Relaxed structures: Pt5Se9Te

One point defect at a time was put into Pt5Se9Te: Se vacancy (site 2 of 9); Pt-on-Se antisite (site 7 of 9); Pt vacancy (site 2 of 5). The perfect cell has 30 atoms. Its lattice was held, and the atoms relaxed.

Pt5Se9Te (P1), relaxed in r2SCAN+rVV10:
30
Lattice="-6.1687 1.8828 0.3128 0 7.5313 0 -4.4465 -1.8828 -13.6295" pbc="T T T"
Pt -4.451 1.883 -13.58
Pt -4.451 5.648 -13.58
Se -6.666 1.884 -12.304
Se -6.666 5.649 -12.304
Se -10.051 1.883 -11.689
Se -10.051 5.648 -11.689
Pt -6.055 0 -10.746
Pt -6.055 3.766 -10.746
Se -8.239 3.766 -9.495
Se -8.239 7.532 -9.495
Se -5.445 1.883 -9.183
Se -5.445 5.648 -9.183
Pt -7.627 1.883 -7.934
Pt -7.627 5.649 -7.934
Se -3.636 0 -6.993
Se -3.636 3.766 -6.993
Se -7.013 3.765 -6.375
Se -7.013 7.531 -6.375
Pt -3.024 1.883 -5.434
Pt -3.024 5.649 -5.434
Se -5.212 1.883 -4.176
Se -5.212 5.649 -4.176
Se -2.4 0 -3.884
Se -2.4 3.766 -3.884
Pt -4.553 3.765 -2.591
Pt -4.553 7.531 -2.591
Se -0.539 1.883 -1.563
Se -0.539 5.648 -1.563
Te -3.842 1.882 -0.901
Te -3.842 5.648 -0.901

Pt5Se9Te (P1), relaxed in rVV10:
30
Lattice="-6.1529 1.9293 0.4156 0 7.7174 0 -4.2156 -1.9293 -13.7791" pbc="T T T"
Pt -4.224 1.929 -13.731
Pt -4.224 5.788 -13.731
Se -6.472 1.93 -12.404
Se -6.472 5.789 -12.404
Se -9.792 1.93 -11.703
Se -9.792 5.788 -11.703
Pt -5.854 0 -10.814
Pt -5.854 3.859 -10.814
Se -8.086 3.859 -9.533
Se -8.086 7.718 -9.533
Se -5.237 1.929 -9.217
Se -5.237 5.788 -9.217
Pt -7.469 1.93 -7.938
Pt -7.469 5.788 -7.938
Se -3.543 0 -7.068
Se -3.543 3.859 -7.068
Se -6.852 3.859 -6.342
Se -6.852 7.718 -6.342
Pt -2.929 1.929 -5.474
Pt -2.929 5.788 -5.474
Se -5.17 1.929 -4.19
Se -5.17 5.788 -4.19
Se -2.302 0 -3.888
Se -2.302 3.859 -3.888
Pt -4.512 3.858 -2.573
Pt -4.512 7.717 -2.573
Se -0.557 1.929 -1.6
Se -0.557 5.788 -1.6
Te -3.797 1.929 -0.85
Te -3.797 5.788 -0.85

A neutral Se vacancy (site 2 of 9) in Pt5Se9Te (P1), 30-atom cell, relaxed in r2SCAN+rVV10:
29
Lattice="-6.1687 1.8828 0.3128 0 7.5313 0 -4.4465 -1.8828 -13.6295" pbc="T T T"
Pt -4.534 1.897 -13.595
Pt -4.524 5.628 -13.6
Se -6.663 1.858 -12.301
Se -6.644 5.674 -12.306
Se -10.077 5.645 -11.726
Pt -6.056 -0.001 -10.789
Pt -6.05 3.765 -10.76
Se -8.222 3.759 -9.505
Se -8.251 7.541 -9.485
Se -5.421 1.857 -9.233
Se -5.396 5.674 -9.242
Pt -7.598 1.874 -7.941
Pt -7.598 5.66 -7.948
Se -3.595 0.007 -6.97
Se -3.593 3.763 -6.98
Se -6.978 3.773 -6.393
Se -6.986 7.526 -6.376
Pt -2.979 1.887 -5.411
Pt -3 5.647 -5.417
Se -5.18 1.889 -4.182
Se -5.202 5.642 -4.178
Se -2.395 -0.017 -3.834
Se -2.393 3.784 -3.838
Pt -4.582 3.767 -2.569
Pt -4.592 7.529 -2.578
Se -0.591 5.65 -1.659
Se -0.565 1.88 -1.497
Te -3.906 1.89 -0.852
Te -3.923 5.64 -0.855

A neutral Se vacancy (site 2 of 9) in Pt5Se9Te (P1), 30-atom cell, relaxed in rVV10:
29
Lattice="-6.1529 1.9293 0.4156 0 7.7174 0 -4.2156 -1.9293 -13.7791" pbc="T T T"
Pt -4.295 1.94 -13.739
Pt -4.285 5.767 -13.748
Se -6.452 1.896 -12.399
Se -6.427 5.825 -12.401
Se -9.818 5.783 -11.745
Pt -5.85 0.002 -10.848
Pt -5.842 3.859 -10.827
Se -8.065 3.858 -9.545
Se -8.123 7.723 -9.507
Se -5.222 1.903 -9.265
Se -5.184 5.818 -9.278
Pt -7.448 1.921 -7.945
Pt -7.444 5.8 -7.949
Se -3.507 3.856 -7.051
Se -3.507 0.006 -7.046
Se -6.82 3.866 -6.363
Se -6.831 7.713 -6.346
Pt -2.887 1.934 -5.452
Pt -2.911 5.785 -5.46
Se -5.13 1.938 -4.195
Se -5.16 5.778 -4.192
Se -2.297 -0.024 -3.84
Se -2.295 3.883 -3.842
Pt -4.546 7.713 -2.564
Pt -4.536 3.861 -2.546
Se -0.606 5.788 -1.726
Se -0.57 1.925 -1.515
Te -3.858 1.933 -0.804
Te -3.877 5.781 -0.803

A neutral Pt-on-Se antisite (site 7 of 9) in Pt5Se9Te (P1), 30-atom cell, relaxed in r2SCAN+rVV10:
30
Lattice="-6.1687 1.8828 0.3128 0 7.5313 0 -4.4465 -1.8828 -13.6295" pbc="T T T"
Pt -4.468 1.882 -13.606
Pt -4.458 5.651 -13.614
Se -6.662 1.877 -12.288
Se -6.657 5.653 -12.294
Se -10.047 1.881 -11.719
Se -10.052 5.651 -11.717
Pt -6.027 0.001 -10.729
Pt -6.033 3.764 -10.73
Se -8.18 3.746 -9.425
Se -8.177 7.55 -9.426
Se -5.397 1.884 -9.159
Se -5.414 5.646 -9.169
Pt -7.538 1.877 -7.854
Pt -7.589 5.652 -7.89
Se -3.589 -0.006 -6.982
Se -3.627 3.772 -6.982
Se -6.951 3.846 -6.255
Se -6.95 7.449 -6.249
Pt -3.023 1.886 -5.425
Pt -3.052 5.645 -5.421
Pt -5.448 5.646 -4.33
Se -5.24 1.889 -4.219
Se -2.468 -0.024 -3.884
Se -2.398 3.786 -3.909
Pt -4.584 3.774 -2.644
Pt -4.61 7.524 -2.646
Se -0.55 1.892 -1.603
Se -0.572 5.641 -1.597
Te -3.89 5.651 -0.982
Te -3.855 1.883 -0.945

A neutral Pt-on-Se antisite (site 7 of 9) in Pt5Se9Te (P1), 30-atom cell, relaxed in rVV10:
30
Lattice="-6.1529 1.9293 0.4156 0 7.7174 0 -4.2156 -1.9293 -13.7791" pbc="T T T"
Pt -4.216 5.792 -13.752
Pt -4.227 1.928 -13.747
Se -6.461 1.923 -12.394
Se -6.456 5.794 -12.401
Se -9.78 1.93 -11.72
Se -9.787 5.79 -11.719
Pt -5.829 0 -10.802
Pt -5.835 3.858 -10.802
Se -8.04 3.846 -9.482
Se -8.037 7.728 -9.486
Se -5.208 1.93 -9.193
Se -5.219 5.786 -9.208
Pt -7.404 1.923 -7.876
Pt -7.448 5.792 -7.91
Se -3.5 -0.006 -7.062
Se -3.541 3.865 -7.061
Se -6.804 3.956 -6.225
Se -6.801 7.624 -6.227
Pt -2.936 1.933 -5.469
Pt -2.962 5.784 -5.466
Pt -5.409 5.784 -4.335
Se -5.189 1.934 -4.214
Se -2.372 -0.026 -3.897
Se -2.294 3.879 -3.924
Pt -4.531 3.864 -2.613
Pt -4.553 7.712 -2.615
Se -0.554 1.936 -1.623
Se -0.571 5.785 -1.621
Te -3.794 1.932 -0.876
Te -3.831 5.789 -0.927

A neutral Pt vacancy (site 2 of 5) in Pt5Se9Te (P1), 30-atom cell, relaxed in r2SCAN+rVV10:
29
Lattice="-6.1687 1.8828 0.3128 0 7.5313 0 -4.4465 -1.8828 -13.6295" pbc="T T T"
Pt -4.427 5.649 -13.559
Pt -4.425 1.88 -13.534
Se -6.688 1.896 -12.356
Se -6.692 5.585 -12.42
Se -9.948 1.878 -11.721
Se -10.066 5.652 -11.656
Pt -6.087 3.774 -10.765
Se -8.257 3.765 -9.518
Se -8.379 7.518 -9.438
Se -5.477 5.701 -9.274
Se -5.468 1.959 -9.154
Pt -7.658 1.874 -7.962
Pt -7.641 5.646 -7.967
Se -3.671 -0.011 -7.003
Se -3.689 3.751 -7.037
Se -7.035 3.765 -6.4
Se -7.046 7.525 -6.405
Pt -3.049 1.874 -5.445
Pt -3.043 5.645 -5.445
Se -5.215 1.873 -4.167
Se -5.186 5.646 -4.118
Se -2.382 0.004 -3.88
Se -2.399 3.761 -3.908
Pt -4.507 3.763 -2.561
Pt -4.504 7.53 -2.564
Se -6.648 3.777 -1.217
Se -6.667 7.514 -1.221
Te -3.807 1.887 -0.865
Te -3.739 5.655 -0.77

A neutral Pt vacancy (site 2 of 5) in Pt5Se9Te (P1), 30-atom cell, relaxed in rVV10:
29
Lattice="-6.1529 1.9293 0.4156 0 7.7174 0 -4.2156 -1.9293 -13.7791" pbc="T T T"
Pt -4.206 1.921 -13.694
Pt -4.198 5.787 -13.715
Se -6.473 5.732 -12.485
Se -6.483 1.917 -12.4
Se -9.688 1.926 -11.756
Se -9.797 5.783 -11.68
Pt -5.861 3.863 -10.819
Se -8.083 3.864 -9.551
Se -8.217 7.71 -9.463
Se -5.24 5.839 -9.302
Se -5.246 2.007 -9.167
Pt -7.489 1.925 -7.955
Pt -7.468 5.792 -7.968
Se -3.569 -0.01 -7.08
Se -3.599 3.84 -7.127
Se -6.873 3.866 -6.361
Se -6.886 7.712 -6.361
Pt -2.956 1.922 -5.486
Pt -2.953 5.788 -5.484
Se -5.184 1.915 -4.205
Se -5.156 5.786 -4.146
Se -2.295 0.01 -3.875
Se -2.317 3.857 -3.918
Pt -4.486 3.855 -2.557
Pt -4.483 7.716 -2.557
Se -0.511 1.937 -1.576
Se -0.529 5.77 -1.571
Te -3.772 1.933 -0.831
Te -3.718 5.797 -0.743
